Relaxed structures: Ta2O5

Hydrostatic pressure was applied to Ta2O5. The atoms and the lattice relaxed at each pressure.

Ta2O5 (I4/mmm), at 5 GPa, relaxed in PBEsol (Quantum ESPRESSO):
{"group": "I4/mmm", "cell": {"a": 5.227, "c": 9.357}, "sites": [["O", "2a", 0, 0, 0], ["O", "8f", 0.25, 0.25, 0.25], ["Ta", "4e", 0, 0, 0.199]]}

Ta2O5 (I4/mmm), at 20 GPa, relaxed in PBEsol (Quantum ESPRESSO):
{"group": "I4/mmm", "cell": {"a": 5.299, "c": 7.983}, "sites": [["O", "2a", 0, 0, 0], ["O", "8f", 0.25, 0.25, 0.25], ["Ta", "4e", 0, 0, 0.2243]]}
